Relaxed structures: RhAsTe

Films of RhAsTe were cut with (010) or (100) faces. Each has the bulk's composition, and bare surfaces. The in-plane lattice was held at the bulk's, and all atoms relaxed.

RhAsTe (Pca21), relaxed in HSE06 (VASP):
{"group": "Pca2_1", "cell": {"a": 6.154, "b": 6.166, "c": 6.157}, "sites": [["As", "4a", 0.1254, 0.8805, 0.1294], ["Rh", "4a", 0.0104, 0.7643, 0.5002], ["Te", "4a", 0.1182, 0.3633, 0.3853]]}

The (010) surface of RhAsTe (Pca21), 12.3 Å film, relaxed in HSE06 (VASP):
24
Lattice="6.1567 0 0 0 6.1542 0 0 0 23.657" pbc="T T F"
Te 2.298 3.798 6.458
Te 5.377 5.433 6.458
Rh 3.083 0.033 7.409
Rh 0.005 3.044 7.409
As 0.774 0.761 7.984
As 3.853 2.316 7.984
As 0.845 3.853 9.474
As 3.923 5.378 9.474
Rh 3.098 3.139 10.186
Rh 0.02 6.093 10.186
Te 2.397 0.729 10.972
Te 5.475 2.348 10.972
Te 2.397 3.806 12.685
Te 5.475 5.425 12.685
Rh 3.098 0.062 13.471
Rh 0.02 3.015 13.471
As 0.845 0.776 14.183
As 3.923 2.301 14.183
As 0.774 3.838 15.673
As 3.853 5.393 15.673
Rh 3.083 3.11 16.248
Rh 0.005 6.121 16.248
Te 2.298 0.721 17.199
Te 5.377 2.356 17.199

The (010) surface of RhAsTe (Pca21), 12.3 Å film, relaxed in PBEsol (GPAW):
24
Lattice="6.1566 0 0 0 6.1549 0 0 0 23.657" pbc="T T F"
Te 2.27 3.836 6.459
Te 5.348 5.396 6.459
Rh 3.073 0.029 7.417
Rh 6.152 3.049 7.417
As 0.778 0.77 7.972
As 3.856 2.307 7.972
As 0.865 3.865 9.475
As 3.943 5.368 9.475
Rh 3.109 3.137 10.187
Rh 0.03 6.095 10.187
Te 2.401 0.735 10.987
Te 5.479 2.343 10.987
Te 2.401 3.812 12.67
Te 5.479 5.42 12.67
Rh 3.109 0.06 13.47
Rh 0.03 3.018 13.47
As 0.865 0.787 14.182
As 3.943 2.29 14.182
As 0.778 3.848 15.685
As 3.856 5.384 15.685
Rh 3.073 3.106 16.24
Rh 6.152 6.126 16.24
Te 2.27 0.759 17.198
Te 5.348 2.319 17.198

The (010) surface of RhAsTe (Pca21), 12.3 Å film, relaxed in r2SCAN (VASP):
24
Lattice="6.2046 0 0 0 6.2027 0 0 0 23.657" pbc="T T F"
Te 2.312 3.834 6.401
Te 5.414 5.47 6.401
Rh 3.114 0.032 7.383
Rh 0.012 3.069 7.383
As 0.786 0.767 7.939
As 3.888 2.334 7.939
As 0.849 3.883 9.457
As 3.951 5.421 9.457
Rh 3.121 3.166 10.159
Rh 0.019 6.138 10.159
Te 2.411 0.738 10.971
Te 5.514 2.364 10.971
Te 2.411 3.839 12.686
Te 5.514 5.465 12.686
Rh 3.121 0.065 13.498
Rh 0.019 3.037 13.498
As 0.849 0.781 14.2
As 3.951 2.32 14.2
As 0.786 3.869 15.718
As 3.888 5.435 15.718
Rh 3.114 3.133 16.274
Rh 0.012 6.171 16.274
Te 2.312 0.733 17.256
Te 5.414 2.369 17.256

The (100) surface of RhAsTe (Pca21), 9.2 Å film, relaxed in HSE06 (VASP):
18
Lattice="6.1661 0 0 0 6.1567 0 0 0 20.7147" pbc="T T F"
Te 2.357 5.422 6.521
As 5.599 3.998 6.693
Rh 4.732 6.103 7.399
Rh 1.485 3.109 7.506
Te 3.945 2.368 7.9
As 0.806 0.768 8.059
As 0.7 3.878 9.602
Te 3.918 5.429 9.659
Rh 1.474 6.137 10.309
Rh 4.692 3.058 10.405
As 5.466 0.799 11.113
Te 2.248 2.351 11.055
As 5.36 3.847 12.656
Te 2.221 5.447 12.814
Rh 4.682 0.031 13.209
Rh 1.434 3.025 13.316
As 0.567 0.92 14.022
Te 3.809 2.344 14.194

The (100) surface of RhAsTe (Pca21), 9.2 Å film, relaxed in PBEsol (GPAW):
18
Lattice="6.1614 0 0 0 6.1566 0 0 0 20.7147" pbc="T T F"
Te 2.386 5.395 6.513
As 5.627 4.022 6.698
Rh 4.737 6.104 7.408
Rh 1.509 3.103 7.507
Te 3.948 2.361 7.887
As 0.813 0.774 8.044
As 0.699 3.893 9.598
Te 3.9 5.421 9.662
Rh 1.474 6.139 10.308
Rh 4.687 3.061 10.407
As 5.463 0.815 11.116
Te 2.261 2.343 11.052
As 5.349 3.852 12.671
Te 2.213 5.439 12.827
Rh 4.653 0.025 13.207
Rh 1.424 3.026 13.307
As 0.534 0.944 14.016
Te 3.775 2.317 14.201

The (100) surface of RhAsTe (Pca21), 9.2 Å film, relaxed in r2SCAN (VASP):
18
Lattice="6.2162 0 0 0 6.2046 0 0 0 20.7147" pbc="T T F"
Te 2.369 5.461 6.48
As 5.639 4.039 6.666
Rh 4.761 6.142 7.383
Rh 1.476 3.14 7.494
Te 3.958 2.382 7.854
As 0.797 0.776 8.029
As 0.711 3.91 9.605
Te 3.942 5.465 9.657
Rh 1.478 6.187 10.301
Rh 4.738 3.085 10.414
As 5.505 0.808 11.109
Te 2.275 2.363 11.058
As 5.419 3.879 12.686
Te 2.258 5.484 12.86
Rh 4.74 0.038 13.221
Rh 1.455 3.039 13.332
As 0.577 0.937 14.048
Te 3.847 2.358 14.235
